GeSi2S6 (C222)

GeSi2S6 was built from SnSi2O6 (C222; itself made from SiO2 by substitution) by replacing Sn by Ge, then replacing O by S.

PBE: plane-wave DFT (GPAW), gave the structure
HSE06@PBE: hybrid DFT (GPAW), at the PBE geometry
MACE-MPA-0: machine-learned potential, relaxed for itself

Computing times, on virtual CPUs of a shared server
Method | k-points | One run
PBE (GPAW) | 5×5×4 | 2.9 min on 2 CPUs
SCAN (VASP) | 5×5×4 | not given
HSE06@PBE (GPAW) | 3×3×2 | 79 s on 4 CPUs
MACE-MPA-0 | n/a | under 1 s on 1 CPU
One run is the wall time to compute the 9-atom cell from scratch, at fixed geometry with those k-points, plus any analysis of its bands, orbitals and charges, which differs between methods.

A machine-learned potential finds that this structure, once disturbed, distorts and gains at least 122 meV per atom. The HSE06@PBE k-mesh misses a band edge, which was reached by a step of 0.10 eV along the PBE bands. The formation energy's elemental references include the S8 molecule.

The crystal is orthorhombic (C222). Its primitive cell in extended XYZ format, in Å:
9
Lattice="0 -5.5424 -3.2602 0 5.5424 -3.2602 6.9907 0 0" pbc="T T T"
S 5.757 -0.932 -1.596
S 1.234 0.932 -1.596
S 3.495 3.631 -3.26
S 5.757 0.932 -4.925
S 1.234 -0.932 -4.925
S 3.495 -3.631 -3.26
Si 4.636 -2.771 -1.63
Si 2.354 2.771 -1.63
Ge 0 0 -3.26

Property | Method and value
Band gap (eV) | PBE gives 1.26, HSE06@PBE gives 2.27
Formation energy (eV/atom) | PBE gives −0.304, MACE-MPA-0 gives −0.301
Volume per atom (Å³) | PBE gives 28.07, MACE-MPA-0 gives 28.84
Harmonic-mean hole mass (m_e) | PBE gives 1.10
Highest TO phonon at Γ (cm⁻¹) | MACE-MPA-0 gives 476

In PBE the gap is direct; the valence edge is mainly S p.

At 0 K, local-orbital PBEsol in the program CP2K finds it unstable, with imaginary vibration at the zone centre (down to 58i cm⁻¹).